Computed properties of Mg2Au2Ag (P4/mbm)

The starting structure is a calculated one from the Alexandria database (agm002991977).

Structure relaxed by r2SCAN in our DFT code. Relaxed separately: PBEsol (our DFT code) and the machine-learned potential SevenNet-0.

Computing times, on virtual CPUs of a shared AMD EPYC server
Method | k-points | One run
r2SCAN (our DFT code) | 4×4×10 | 69 s on 1 CPU
r2SCAN (VASP) | 4×4×10 | not given
PBEsol (our DFT code) | 4×4×10 | 42 s on 1 CPU
r2SCAN+SOC (our DFT code) | 4×4×10 | 88 s on 2 CPUs
r2SCAN-L (VASP) | 4×4×10 | not given
HSE06 (our DFT code) | 4×4×10 | 88 s on 6 CPUs
HISS (our DFT code) | 4×4×10 | 70 s on 6 CPUs
SevenNet-0 | n/a | under 1 s on 1 CPU
One run is the wall time to compute the 10-atom cell from scratch, at fixed geometry with those k-points, plus any analysis of its bands, orbitals and charges, which differs between methods.

The density of states is a broadened average over interpolated bands, and can be 20% or more from the value at the Fermi level itself.

The crystal is tetragonal, P4/mbm (No. 127), with a = 7.517 Å, c = 3.259 Å. Its sites are Mg 4g (0.338, 0.162, 0); Ag 2b (0, 0, 1/2); Au 4h (0.136, 0.364, 1/2).

Property | r2SCAN | PBEsol | SevenNet-0
Formation energy (eV/atom) | −0.421 | −0.406 | −0.456
Volume per atom (Å³) | 18.41 | 18.08 | 19.16
Bulk modulus (GPa) | n/a | 82 | 72
Density of states at E_F (states/eV per atom) | 0.32 | 0.32 | n/a
Highest phonon at Γ (cm⁻¹) | n/a | 306 | 237

It has no band gap in r2SCAN. It has none in HSE06 or HISS either. The force field EAM has no result, as it relaxes the parent to another structure.

At 0 K, PBEsol finds no imaginary vibration at the zone centre, though SevenNet-0 finds it unstable, with imaginary vibration in a supercell of 40 atoms (down to 41i cm⁻¹).